Relaxed structures: Sc2MnS4

In Sc2MnS4, one Mn atom in 4 was replaced by Fe, Cu or Au. All runs used one cell of 28 atoms, in which the atoms and the lattice relaxed.

Sc2MnS4 (C2/m), spin-polarized, relaxed in r2SCAN:
{"group": "C2/m", "cell": {"a": 13.547, "b": 3.677, "c": 6.417, "beta": 117.74}, "sites": [["Mn", "2a", 0, 0, 0], ["S", "4i", 0.1239, 0, 0.4399], ["S", "4i", 0.1338, 0.5, 0.9827], ["Sc", "4i", 0.2319, 0.5, 0.722]]}

Sc2MnS4 (C2/m), spin-polarized, relaxed in PBEsol:
{"group": "C2/m", "cell": {"a": 13.246, "b": 3.605, "c": 6.329, "beta": 118.19}, "sites": [["Mn", "2a", 0, 0, 0], ["S", "4i", 0.1199, 0, 0.4347], ["S", "4i", 0.1303, 0.5, 0.9784], ["Sc", "4i", 0.233, 0.5, 0.7232]]}

Sc2MnS4 (C2/m), spin-polarized, relaxed in HSE06:
{"group": "C2/m", "cell": {"a": 13.639, "b": 3.684, "c": 6.419, "beta": 117.5}, "sites": [["Mn", "2a", 0, 0, 0], ["S", "4i", 0.1257, 0, 0.4416], ["S", "4i", 0.1359, 0.5, 0.9852], ["Sc", "4i", 0.2322, 0.5, 0.7217]]}

Sc2MnS4 (C2/m), spin-polarized, relaxed in LC-ωPBE:
{"group": "C2/m", "cell": {"a": 13.574, "b": 3.668, "c": 6.388, "beta": 117.43}, "sites": [["Mn", "2a", 0, 0, 0], ["S", "4i", 0.1255, 0, 0.4417], ["S", "4i", 0.1362, 0.5, 0.9858], ["Sc", "4i", 0.2322, 0.5, 0.7214]]}

Fe substituting for Mn in Sc2MnS4 (C2/m), 1 in 4, spin-polarized, relaxed in r2SCAN:
{"group": "C2/m", "cell": {"a": 12.821, "b": 7.352, "c": 13.473, "beta": 118.14}, "sites": [["Fe", "2a", 0, 0, 0], ["Mn", "2b", 0, 0.5, 0], ["Mn", "4h", 0, 0.2493, 0.5], ["S", "4i", 0.0078, 0.5, 0.3646], ["S", "4i", 0.0084, 0, 0.3652], ["S", "4i", 0.2162, 0, 0.1182], ["S", "4i", 0.2191, 0.5, 0.1222], ["S", "8j", 0.0109, 0.2497, 0.8698], ["S", "8j", 0.2206, 0.2518, 0.6254], ["Sc", "4i", 0.1344, 0, 0.2615], ["Sc", "4i", 0.139, 0.5, 0.2674], ["Sc", "8j", 0.14, 0.2499, 0.7698]]}

Fe substituting for Mn in Sc2MnS4 (C2/m), 1 in 4, spin-polarized, relaxed in PBEsol:
{"group": "C2/m", "cell": {"a": 12.643, "b": 7.199, "c": 13.162, "beta": 118.47}, "sites": [["Fe", "2a", 0, 0, 0], ["Mn", "2b", 0, 0.5, 0], ["Mn", "4h", 0, 0.2488, 0.5], ["S", "4i", 0.0107, 0.5, 0.3688], ["S", "4i", 0.0111, 0, 0.3689], ["S", "4i", 0.2148, 0, 0.1145], ["S", "4i", 0.2169, 0.5, 0.1181], ["S", "8j", 0.0129, 0.2501, 0.8736], ["S", "8j", 0.2179, 0.2518, 0.6211], ["Sc", "4i", 0.1343, 0, 0.2597], ["Sc", "4i", 0.1386, 0.5, 0.2662], ["Sc", "8j", 0.1391, 0.2501, 0.7685]]}

Fe substituting for Mn in Sc2MnS4 (C2/m), 1 in 4, spin-polarized, relaxed in HSE06:
{"group": "C2/m", "cell": {"a": 12.822, "b": 7.367, "c": 13.581, "beta": 117.84}, "sites": [["Fe", "2a", 0, 0, 0], ["Mn", "2b", 0, 0.5, 0], ["Mn", "4h", 0, 0.2496, 0.5], ["S", "4i", 0.0065, 0.5, 0.3628], ["S", "4i", 0.007, 0, 0.3633], ["S", "4i", 0.2172, 0, 0.1209], ["S", "4i", 0.2201, 0.5, 0.1242], ["S", "8j", 0.0094, 0.2497, 0.867], ["S", "8j", 0.2215, 0.2514, 0.627], ["Sc", "4i", 0.1354, 0, 0.2631], ["Sc", "4i", 0.1387, 0.5, 0.2669], ["Sc", "8j", 0.1402, 0.25, 0.7694]]}

Fe substituting for Mn in Sc2MnS4 (C2/m), 1 in 4, spin-polarized, relaxed in LC-ωPBE:
{"group": "C2/m", "cell": {"a": 12.758, "b": 7.335, "c": 13.519, "beta": 117.77}, "sites": [["Fe", "2a", 0, 0, 0], ["Mn", "2b", 0, 0.5, 0], ["Mn", "4h", 0, 0.2496, 0.5], ["S", "4i", 0.0063, 0.5, 0.3624], ["S", "4i", 0.0067, 0, 0.363], ["S", "4i", 0.217, 0, 0.1209], ["S", "4i", 0.2201, 0.5, 0.124], ["S", "8j", 0.0091, 0.2494, 0.8666], ["S", "8j", 0.2216, 0.2512, 0.6268], ["Sc", "4i", 0.1358, 0, 0.2635], ["Sc", "4i", 0.1387, 0.5, 0.2668], ["Sc", "8j", 0.1404, 0.25, 0.7694]]}

Cu substituting for Mn in Sc2MnS4 (C2/m), 1 in 4, spin-polarized, relaxed in r2SCAN:
28
Lattice="0 7.3684 0 3.0447 3.6842 -5.6176 -10.4907 3.6842 -5.5351" pbc="T T T"
Sc -4.723 7.371 -9.67
Sc -4.672 11.056 -9.624
S -7.15 7.374 -8.783
S -7.127 11.056 -8.705
S -4.079 5.545 -8.021
S -4.078 9.198 -8.02
Sc -6.533 5.538 -7.136
Sc -6.532 9.206 -7.134
S -8.635 5.548 -5.669
S -1.881 7.371 -5.655
S -8.63 9.194 -5.668
S -1.875 11.057 -5.66
Cu 3.029 3.731 -5.603
Mn -3.739 5.53 -5.562
Mn 3.029 7.386 -5.603
Mn -3.739 9.218 -5.562
S -5.602 3.688 -5.464
S 1.158 5.548 -5.455
S -5.596 7.371 -5.468
S 1.153 9.194 -5.456
Sc -0.944 5.538 -3.987
Sc -0.945 9.206 -3.99
S -3.398 5.545 -3.103
S -3.399 9.198 -3.104
S -0.35 3.687 -2.419
S -0.327 7.374 -2.34
Sc -2.805 3.688 -1.5
Sc -2.754 7.371 -1.453

Cu substituting for Mn in Sc2MnS4 (C2/m), 1 in 4, spin-polarized, relaxed in PBEsol:
28
Lattice="0 7.2483 0 3.0198 3.6242 -5.5153 -10.2447 3.6242 -5.3476" pbc="T T T"
Sc -4.617 7.234 -9.442
Sc -4.508 10.867 -9.382
S -6.981 7.243 -8.534
S -6.949 10.856 -8.494
S -3.897 5.451 -7.775
S -3.898 9.023 -7.765
Sc -6.33 5.446 -6.926
Sc -6.341 9.02 -6.904
S -1.873 7.23 -5.579
S -1.841 10.861 -5.568
Cu 3.004 4.022 -5.501
S -8.43 5.486 -5.502
Mn 3.004 7.307 -5.501
S -8.431 9 -5.49
Mn -3.628 5.406 -5.417
Mn -3.628 9.059 -5.417
S -5.414 3.612 -5.266
S 1.175 5.486 -5.332
S -5.383 7.23 -5.255
S 1.176 9 -5.344
Sc -0.926 5.446 -3.908
Sc -0.915 9.02 -3.93
S -3.359 5.451 -3.059
S -3.358 9.023 -3.069
S -0.307 3.607 -2.34
S -0.275 7.243 -2.3
Sc -2.748 3.619 -1.452
Sc -2.638 7.234 -1.392

Cu substituting for Mn in Sc2MnS4 (C2/m), 1 in 4, spin-polarized, relaxed in HSE06:
28
Lattice="0 7.3814 0 3.0462 3.6907 -5.6206 -10.6011 3.6907 -5.5953" pbc="T T T"
Sc -4.782 7.387 -9.726
Sc -4.756 11.077 -9.685
S -7.227 7.387 -8.867
S -7.203 11.078 -8.761
S -4.172 5.555 -8.093
S -4.172 9.219 -8.093
Sc -6.609 5.544 -7.2
Sc -6.609 9.23 -7.199
Sc 0.242 11.078 -7.082
S -8.717 5.55 -5.731
S -8.717 9.223 -5.731
Cu 3.031 3.698 -5.606
Mn -3.793 5.538 -5.593
S -1.884 7.387 -5.641
Mn 3.031 7.388 -5.606
Mn -3.793 9.236 -5.593
S -1.891 11.078 -5.649
S -5.695 3.696 -5.538
S 1.13 5.55 -5.456
S -5.702 7.387 -5.546
S 1.131 9.223 -5.456
Sc -0.977 5.544 -3.987
Sc -0.977 9.23 -3.987
S -3.414 5.555 -3.094
S -3.414 9.219 -3.094
S -0.383 3.696 -2.426
S -0.359 7.387 -2.32
Sc -2.83 3.696 -1.502

Cu substituting for Mn in Sc2MnS4 (C2/m), 1 in 4, spin-polarized, relaxed in LC-ωPBE:
28
Lattice="0 7.3474 0 3.0289 3.6737 -5.5932 -10.5407 3.6737 -5.5678" pbc="T T T"
Sc -4.755 7.352 -9.679
Sc -4.734 11.026 -9.641
S -7.195 7.353 -8.842
S -7.17 11.026 -8.719
S -4.149 5.528 -8.057
S -4.149 9.177 -8.057
Sc -6.576 5.519 -7.17
Sc -6.577 9.186 -7.17
Sc 0.241 11.026 -7.046
S -8.674 5.517 -5.706
S -8.674 9.187 -5.705
Cu 3.013 3.689 -5.579
Mn -3.771 5.51 -5.566
S -1.866 7.352 -5.607
Mn 3.013 7.358 -5.579
Mn -3.771 9.195 -5.566
S -1.875 11.026 -5.616
S -5.668 3.679 -5.516
S -5.677 7.352 -5.525
S 1.131 5.517 -5.426
S 1.131 9.187 -5.427
Sc -0.966 5.519 -3.962
Sc -0.966 9.186 -3.963
S -3.394 5.528 -3.075
S -3.394 9.177 -3.075
S -0.373 3.678 -2.413
S -0.348 7.353 -2.29
Sc -2.809 3.678 -1.491

Au substituting for Mn in Sc2MnS4 (C2/m), 1 in 4, spin-polarized, relaxed in r2SCAN:
{"group": "C2/m", "cell": {"a": 12.806, "b": 7.41, "c": 13.527, "beta": 117.26}, "sites": [["Au", "2a", 0, 0, 0], ["Mn", "2b", 0, 0.5, 0], ["Mn", "4h", 0, 0.2476, 0.5], ["S", "4i", 0.0909, 0.5, 0.8739], ["S", "4i", 0.0912, 0, 0.8762], ["S", "4i", 0.1392, 0, 0.6326], ["S", "4i", 0.1404, 0.5, 0.6328], ["S", "8j", 0.0974, 0.2468, 0.3764], ["S", "8j", 0.1518, 0.2591, 0.1391], ["Sc", "4i", 0.1324, 0, 0.2639], ["Sc", "4i", 0.1339, 0.5, 0.2709], ["Sc", "8j", 0.1243, 0.2514, 0.7658]]}

Au substituting for Mn in Sc2MnS4 (C2/m), 1 in 4, spin-polarized, relaxed in PBEsol:
{"group": "C2/m", "cell": {"a": 12.606, "b": 7.279, "c": 13.214, "beta": 117.49}, "sites": [["Au", "2a", 0, 0, 0], ["Mn", "2b", 0, 0.5, 0], ["Mn", "4h", 0, 0.2475, 0.5], ["S", "4i", 0.0937, 0.5, 0.8767], ["S", "4i", 0.0965, 0, 0.876], ["S", "4i", 0.1383, 0, 0.625], ["S", "4i", 0.1405, 0.5, 0.6271], ["S", "8j", 0.0978, 0.2465, 0.3832], ["S", "8j", 0.149, 0.2617, 0.1388], ["Sc", "4i", 0.1281, 0, 0.2619], ["Sc", "4i", 0.1319, 0.5, 0.2709], ["Sc", "8j", 0.126, 0.2503, 0.7632]]}

Au substituting for Mn in Sc2MnS4 (C2/m), 1 in 4, spin-polarized, relaxed in HSE06:
{"group": "C2/m", "cell": {"a": 12.801, "b": 7.42, "c": 13.614, "beta": 116.98}, "sites": [["Au", "2a", 0, 0, 0], ["Mn", "2b", 0, 0.5, 0], ["Mn", "4h", 0, 0.2482, 0.5], ["S", "4i", 0.0892, 0, 0.8758], ["S", "4i", 0.0897, 0.5, 0.8724], ["S", "4i", 0.1401, 0, 0.6357], ["S", "4i", 0.1411, 0.5, 0.6353], ["S", "8j", 0.0965, 0.247, 0.3739], ["S", "8j", 0.1522, 0.2577, 0.1395], ["Sc", "4i", 0.1328, 0, 0.2637], ["Sc", "4i", 0.1338, 0.5, 0.27], ["Sc", "8j", 0.1237, 0.2516, 0.766]]}

Au substituting for Mn in Sc2MnS4 (C2/m), 1 in 4, spin-polarized, relaxed in LC-ωPBE:
{"group": "C2/m", "cell": {"a": 12.742, "b": 7.385, "c": 13.566, "beta": 117.08}, "sites": [["Au", "2a", 0, 0, 0], ["Mn", "2b", 0, 0.5, 0], ["Mn", "4h", 0, 0.2481, 0.5], ["S", "4i", 0.0895, 0, 0.8766], ["S", "4i", 0.0903, 0.5, 0.8729], ["S", "4i", 0.1403, 0, 0.6361], ["S", "4i", 0.1413, 0.5, 0.6358], ["S", "8j", 0.0965, 0.2473, 0.3737], ["S", "8j", 0.1514, 0.2567, 0.1389], ["Sc", "4i", 0.1327, 0, 0.2643], ["Sc", "4i", 0.1336, 0.5, 0.2696], ["Sc", "8j", 0.1242, 0.2515, 0.7664]]}
